La3Y3Zn3AlIn2 (Imm2)

This crystal was built from LaYZnAl (F-43m) by replacing 66.7% of the Al by Ga in an ordered pattern, then replacing Ga by In.

Method
r2SCAN: meta-GGA DFT (our DFT code), gave the structure
HSE06: hybrid DFT (our DFT code), relaxed for itself
PBEsol: plane-wave DFT (our DFT code), relaxed for itself
MACE-MPA-0: machine-learned potential, relaxed for itself

Computing times, on virtual CPUs of a shared AMD EPYC server
Method | k-points | One run
r2SCAN (our DFT code) | 6×6×6 | 2.8 min on 1 CPU
PBEsol (our DFT code) | 6×6×6 | 2 min on 1 CPU
TM (VASP) | 6×6×6 | not given
HSE06 (our DFT code) | 6×6×6 | 1.7 min on 12 CPUs
MACE-MPA-0 | n/a | under 1 s on 1 CPU
One run is the wall time to compute the 12-atom cell from scratch, at fixed geometry with those k-points, plus any analysis of its bands, orbitals and charges, which differs between methods.

HSE06 tends to make a metal's bands too wide and its moments too large, so a GGA is often nearer to measurement. The density of states is a broadened average over interpolated bands, and can be 20% or more from the value at the Fermi level itself.

Structure
{"space_group": "Imm2 (No. 44)", "abc_angstrom": [5.309, 15.934, 7.505], "angles": [90, 90, 90], "sites": [["In", "4d", 0, 0.3335, 0.7508], ["Al", "2a", 0, 0, 0.7478], ["Zn", "4d", 0, 0.3327, 0.2484], ["Zn", "2a", 0, 0, 0.2545], ["Y", "4d", 0, 0.1645, 0.5032], ["Y", "2b", 0, 0.5, 0.4933], ["La", "4d", 0, 0.1625, 0.9954], ["La", "2b", 0, 0.5, 0.0089]]}

Stability
At 0 K, r2SCAN finds no imaginary vibration at the zone centre.

Properties
Formation energy (eV/atom): r2SCAN gives −0.453, HSE06 gives −0.475, PBEsol gives −0.386, MACE-MPA-0 gives −0.403
Volume per atom (Å³): r2SCAN gives 26.45, HSE06 gives 26.59, PBEsol gives 25.37, MACE-MPA-0 gives 26.43
Bulk modulus (GPa): MACE-MPA-0 gives 52
Density of states within 0.4 eV of E_F (states/eV per atom): r2SCAN gives 0.69, HSE06 gives 0.57, PBEsol gives 0.80
Highest phonon at Γ (cm⁻¹): r2SCAN gives 235, PBEsol gives 237, MACE-MPA-0 gives 204

It has no band gap in r2SCAN, and the states at the Fermi level are mainly Y d and La d. It has none in HSE06 either.